Relaxed structures: Hf2Ti2S4TeSe3

A uniaxial stress strained a sheet of Hf2Ti2S4TeSe3 along a shortest lattice vector. Positive strain is tensile. The atoms and the rest of the lattice relaxed, so that the only stress is the imposed one.

A sheet of Hf2Ti2S4TeSe3, relaxed in r2SCAN (VASP):
12
Lattice="-3.6307 6.2835 0 -3.6307 -6.2835 0 0 0 16.2346" pbc="T T F"
Te -3.631 -4.258 6.282
Se -3.631 2.013 6.605
S -5.437 -0.983 6.808
S -1.825 -0.983 6.808
Ti -3.631 -0.02 8.122
Hf -5.459 -3.083 8.197
Hf -1.803 -3.083 8.197
Ti -3.631 6.238 8.154
S -3.631 -2.067 9.558
S -3.631 4.231 9.564
Se -5.461 0.997 9.679
Se -1.801 0.997 9.679

A sheet of Hf2Ti2S4TeSe3, relaxed in PBEsol (VASP):
12
Lattice="-3.5463 6.1591 0 -3.5463 -6.1591 0 0 0 16.2346" pbc="T T F"
Te -3.546 -4.191 6.26
Se -3.546 1.982 6.558
S -5.307 -0.952 6.786
S -1.786 -0.952 6.786
Ti -3.546 -0.055 8.127
Hf -5.341 -3.028 8.191
Hf -1.752 -3.028 8.191
Ti -3.546 6.112 8.17
S -3.546 -2.003 9.58
S -3.546 4.15 9.6
Se -5.334 0.982 9.703
Se -1.759 0.982 9.703

A sheet of Hf2Ti2S4TeSe3, -1.5% uniaxial strain along a shortest lattice vector, relaxed in r2SCAN (VASP):
12
Lattice="-3.577 6.3017 0 -3.577 -6.3017 0 0 0 16.2346" pbc="T T F"
Te -3.577 -4.259 6.268
Se -3.577 2.003 6.598
S -5.36 -0.992 6.799
S -1.794 -0.992 6.799
Ti -3.577 0 8.136
Ti -3.577 6.229 8.143
Hf -5.37 -3.096 8.196
Hf -1.784 -3.096 8.196
S -3.577 -2.071 9.573
S -3.577 4.257 9.572
Se -5.378 1.008 9.687
Se -1.776 1.008 9.687

A sheet of Hf2Ti2S4TeSe3, -1.5% uniaxial strain along a shortest lattice vector, relaxed in PBEsol (VASP):
12
Lattice="-3.4933 6.1767 0 -3.4933 -6.1767 0 0 0 16.2346" pbc="T T F"
Te -3.493 -4.204 6.25
Se -3.493 1.975 6.55
S -5.229 -0.964 6.776
S -1.757 -0.964 6.776
Ti -3.493 -0.043 8.131
Hf -5.256 -3.037 8.193
Hf -1.731 -3.037 8.193
Ti -3.493 6.12 8.164
S -3.493 -2 9.593
S -3.493 4.173 9.609
Se -5.252 0.991 9.709
Se -1.734 0.991 9.709

A sheet of Hf2Ti2S4TeSe3, -0.75% uniaxial strain along a shortest lattice vector, relaxed in r2SCAN (VASP):
12
Lattice="-3.6042 6.293 0 -3.6042 -6.293 0 0 0 16.2346" pbc="T T F"
Te -3.604 -4.258 6.276
Se -3.604 2.008 6.602
S -5.399 -0.987 6.804
S -1.809 -0.987 6.804
Ti -3.604 -0.009 8.129
Ti -3.604 6.233 8.147
Hf -5.414 -3.09 8.197
Hf -1.794 -3.09 8.197
S -3.604 -2.069 9.565
S -3.604 4.245 9.567
Se -5.42 1.002 9.683
Se -1.789 1.002 9.683

A sheet of Hf2Ti2S4TeSe3, -0.75% uniaxial strain along a shortest lattice vector, relaxed in PBEsol (VASP):
12
Lattice="-3.5199 6.168 0 -3.5199 -6.168 0 0 0 16.2346" pbc="T T F"
Te -3.52 -4.199 6.256
Se -3.52 1.979 6.554
S -5.268 -0.958 6.781
S -1.772 -0.958 6.781
Ti -3.52 -0.05 8.128
Hf -5.299 -3.033 8.193
Hf -1.741 -3.033 8.193
Ti -3.52 6.118 8.166
S -3.52 -2.001 9.587
S -3.52 4.161 9.605
Se -5.293 0.986 9.706
Se -1.747 0.986 9.706

A sheet of Hf2Ti2S4TeSe3, +0.75% uniaxial strain along a shortest lattice vector, relaxed in r2SCAN (VASP):
12
Lattice="-3.6587 6.2731 0 -3.6587 -6.2731 0 0 0 16.2346" pbc="T T F"
Te -3.659 -4.255 6.289
Se -3.659 2.019 6.608
S -5.477 -0.977 6.813
S -1.84 -0.977 6.813
Ti -3.659 -0.033 8.114
Hf -5.505 -3.078 8.196
Hf -1.812 -3.078 8.196
Ti -3.659 6.239 8.163
S -3.659 -2.063 9.549
S -3.659 4.218 9.56
Se -5.504 0.993 9.676
Se -1.814 0.993 9.676

A sheet of Hf2Ti2S4TeSe3, +0.75% uniaxial strain along a shortest lattice vector, relaxed in PBEsol (VASP):
12
Lattice="-3.5731 6.1496 0 -3.5731 -6.1496 0 0 0 16.2346" pbc="T T F"
Te -3.573 -4.185 6.266
Se -3.573 1.985 6.562
S -5.346 -0.947 6.79
S -1.8 -0.947 6.79
Ti -3.573 -0.06 8.122
Hf -5.384 -3.022 8.192
Hf -1.762 -3.022 8.192
Ti -3.573 6.11 8.173
S -3.573 -2.004 9.573
S -3.573 4.138 9.596
Se -5.374 0.977 9.7
Se -1.772 0.977 9.7

A sheet of Hf2Ti2S4TeSe3, +1.5% uniaxial strain along a shortest lattice vector, relaxed in r2SCAN (VASP):
12
Lattice="-3.6859 6.2628 0 -3.6859 -6.2628 0 0 0 16.2346" pbc="T T F"
Te -3.686 -4.255 6.297
Se -3.686 2.026 6.611
S -5.516 -0.974 6.816
S -1.856 -0.974 6.816
Ti -3.686 -0.049 8.098
Hf -5.552 -3.071 8.197
Hf -1.82 -3.071 8.197
Ti -3.686 6.247 8.177
S -3.686 -2.06 9.54
S -3.686 4.203 9.558
Se -5.545 0.989 9.673
Se -1.826 0.989 9.673

A sheet of Hf2Ti2S4TeSe3, +1.5% uniaxial strain along a shortest lattice vector, relaxed in PBEsol (VASP):
12
Lattice="-3.5997 6.1399 0 -3.5997 -6.1399 0 0 0 16.2346" pbc="T T F"
Te -3.6 -4.18 6.271
Se -3.6 1.989 6.566
S -5.385 -0.941 6.794
S -1.815 -0.941 6.794
Ti -3.6 -0.068 8.115
Hf -5.427 -3.017 8.191
Hf -1.772 -3.017 8.191
Ti -3.6 6.108 8.18
S -3.6 -2.005 9.566
S -3.6 4.126 9.592
Se -5.415 0.973 9.697
Se -1.784 0.973 9.697

A sheet of Hf2Ti2S4TeSe3, +1.5% uniaxial strain along a shortest lattice vector, other dimensions held, relaxed in r2SCAN (VASP):
12
Lattice="-3.6859 6.2827 0 -3.6859 -6.2827 0 0 0 16.2346" pbc="T T F"
Te -3.686 -4.268 6.3
Se -3.686 2.029 6.614
S -5.516 -0.978 6.818
S -1.855 -0.978 6.818
Ti -3.686 -0.047 8.099
Hf -5.551 -3.08 8.197
Hf -1.821 -3.08 8.197
Ti -3.686 6.264 8.176
S -3.686 -2.066 9.539
S -3.686 4.218 9.556
Se -5.545 0.993 9.67
Se -1.827 0.993 9.67

A sheet of Hf2Ti2S4TeSe3, +1.5% uniaxial strain along a shortest lattice vector, other dimensions held, relaxed in PBEsol (VASP):
12
Lattice="-3.5997 6.1591 0 -3.5997 -6.1591 0 0 0 16.2346" pbc="T T F"
Te -3.6 -4.193 6.273
Se -3.6 1.993 6.569
S -5.385 -0.945 6.796
S -1.814 -0.945 6.796
Ti -3.6 -0.067 8.117
Hf -5.426 -3.026 8.191
Hf -1.773 -3.026 8.191
Ti -3.6 6.124 8.179
S -3.6 -2.011 9.564
S -3.6 4.141 9.59
Se -5.415 0.977 9.693
Se -1.785 0.977 9.693
